Computed properties of Cu2TlGaSe4 (I-4)

Cu2TlGaSe4 was derived from CuGaSe2 (I-42d) by replacing 50% of the Ga by Tl in an ordered pattern.

The geometry is from r2SCAN (VASP, 500 eV cutoff) under symmetry constraints. Single-point runs followed with the hybrid HSE06 (VASP). Values from PBEsol (VASP) follow a separate relaxation.

Computing times, on virtual CPUs of a shared Intel Xeon server
Method | k-points | One run
r2SCAN (VASP) | 7×7×7 | not given
PBEsol (VASP) | 7×7×7 | not given
r2SCAN+D3(BJ) (GPAW) | 7×7×7 | 13 min on 2 CPUs
HSE06 (VASP) | 4×4×4 | not given
One run is the wall time to compute the 8-atom cell from scratch, at fixed geometry with those k-points, plus any analysis of its bands, orbitals and charges, which differs between methods.

Spin-orbit coupling is left out of the properties listed below, though the crystal holds Tl. The thermal expansion is from quasi-harmonic theory to first order, for the perfect crystal. Against 74 measured crystals, r2SCAN's mean coefficient was typically 10% off, and one time in ten 30% or more. PBEsol's was no worse, at 9% and 21%. The phonons were computed in supercells, with k-meshes of their own. The learned potential's expansion is only a rough guide: typically 10% off PBEsol's, and at times a third or more.

data_Cu2TlGaSe4
_symmetry_space_group_name_H-M 'I-4'
_symmetry_Int_Tables_number 82
_cell_length_a 5.738
_cell_length_b 5.738
_cell_length_c 11.529
_cell_angle_alpha 90
_cell_angle_beta 90
_cell_angle_gamma 90
loop_
_atom_site_label
_atom_site_fract_x
_atom_site_fract_y
_atom_site_fract_z
Cu1 0 0.5 0.25
Cu2 0 0 0
Tl1 0.5 0 0.25
Ga1 0 0 0.5
Se1 0.2288 0.2737 0.3838

Band gap (eV): r2SCAN gives 0.00, HSE06 gives 0.43, PBEsol gives 0.00
Formation energy (eV/atom): r2SCAN gives −0.433, PBEsol gives −0.326
Volume per atom (Å³): r2SCAN gives 23.72, PBEsol gives 23.30
Mean linear thermal expansion coefficient at 300 K (10⁻⁶/K): r2SCAN gives 9.38, PBEsol gives 7.64

It has no band gap in r2SCAN.

At 0 K, r2SCAN finds no imaginary vibration at the zone centre. Its r2SCAN energy of mixing from CuGaSe2 and CuTlSe2 in the I-42d structure is +9 meV/atom.